Relaxed structures: ZrTiGe2

Biaxial strain was applied to ZrTiGe2 in the (001) plane. Positive strain is tensile. Indices refer to the conventional cell of the ordered crystal (Amm2). The atoms and the rest of the lattice relaxed, so that the only stress is the imposed one.

ZrTiGe2 (Amm2), -2% biaxial strain in the (001) plane, relaxed in LDA (GPAW):
{"group": "Amm2", "cell": {"a": 7.285, "b": 3.703, "c": 4.846}, "sites": [["Ge", "4c", 0.2358, 0, 0.5514], ["Ti", "2a", 0, 0, 0.0953], ["Zr", "2b", 0.5, 0, 0.0049]]}

ZrTiGe2 (Amm2), -1% biaxial strain in the (001) plane, relaxed in LDA (GPAW):
{"group": "Amm2", "cell": {"a": 7.359, "b": 3.741, "c": 4.793}, "sites": [["Ge", "4c", 0.2359, 0, 0.551], ["Ti", "2a", 0, 0, 0.0899], ["Zr", "2b", 0.5, 0, 0.0111]]}

ZrTiGe2 (Amm2), +1% biaxial strain in the (001) plane, relaxed in LDA (GPAW):
{"group": "Amm2", "cell": {"a": 7.508, "b": 3.816, "c": 4.678}, "sites": [["Ge", "4c", 0.236, 0, 0.5504], ["Ti", "2a", 0, 0, 0.0801], ["Zr", "2b", 0.5, 0, 0.0222]]}

ZrTiGe2 (Amm2), +2% biaxial strain in the (001) plane, relaxed in LDA (GPAW):
{"group": "Amm2", "cell": {"a": 7.582, "b": 3.854, "c": 4.61}, "sites": [["Ge", "4c", 0.236, 0, 0.5503], ["Ti", "2a", 0, 0, 0.069], ["Zr", "2b", 0.5, 0, 0.0335]]}

ZrTiGe2 (Amm2), +2% biaxial strain in the (001) plane, other dimensions held, relaxed in LDA (GPAW):
{"group": "Amm2", "cell": {"a": 7.582, "b": 3.854, "c": 4.74}, "sites": [["Ge", "4c", 0.2362, 0, 0.5502], ["Ti", "2a", 0, 0, 0.0829], ["Zr", "2b", 0.5, 0, 0.0197]]}
